Relaxed structures: CdCoBr4

Biaxial strain was applied to a sheet of CdCoBr4 in its plane. Positive strain is tensile. Only the atoms relaxed in the strained cells.

A sheet of CdCoBr4, spin-polarized, relaxed in PBE:
6
Lattice="0 3.9017 0 -6.8597 0 0 0 0 16.1207" pbc="T T F"
Br -4.726 0 6.544
Br -1.025 1.951 6.622
Co 0 0 8.06
Cd -3.43 1.951 8.06
Br -5.835 1.951 9.498
Br -2.134 0 9.576

A sheet of CdCoBr4, -2% biaxial strain in its plane, spin-polarized, relaxed in PBE:
6
Lattice="0 3.8245 0 -6.7211 0 0 0 0 16.1207" pbc="T T F"
Br -4.627 0 6.5
Br -1.008 1.912 6.594
Co 0 0 8.06
Cd -3.361 1.912 8.06
Br -5.714 1.912 9.526
Br -2.094 0 9.621

A sheet of CdCoBr4, -1% biaxial strain in its plane, spin-polarized, relaxed in PBE:
6
Lattice="0 3.8635 0 -6.7896 0 0 0 0 16.1207" pbc="T T F"
Br -4.676 0 6.522
Br -1.016 1.932 6.608
Co 0 0 8.06
Cd -3.395 1.932 8.06
Br -5.773 1.932 9.512
Br -2.114 0 9.598

A sheet of CdCoBr4, +1% biaxial strain in its plane, spin-polarized, relaxed in PBE:
6
Lattice="0 3.9416 0 -6.9268 0 0 0 0 16.1207" pbc="T T F"
Br -4.774 0 6.566
Br -1.033 1.971 6.636
Co 0 0 8.06
Cd -3.463 1.971 8.06
Br -5.893 1.971 9.485
Br -2.153 0 9.555

A sheet of CdCoBr4, +2% biaxial strain in its plane, spin-polarized, relaxed in PBE:
6
Lattice="0 3.9806 0 -6.9954 0 0 0 0 16.1207" pbc="T T F"
Br -4.822 0 6.588
Br -1.041 1.99 6.649
Co 0 0 8.06
Cd -3.498 1.99 8.06
Br -2.173 0 9.533
Br -5.955 1.99 9.472
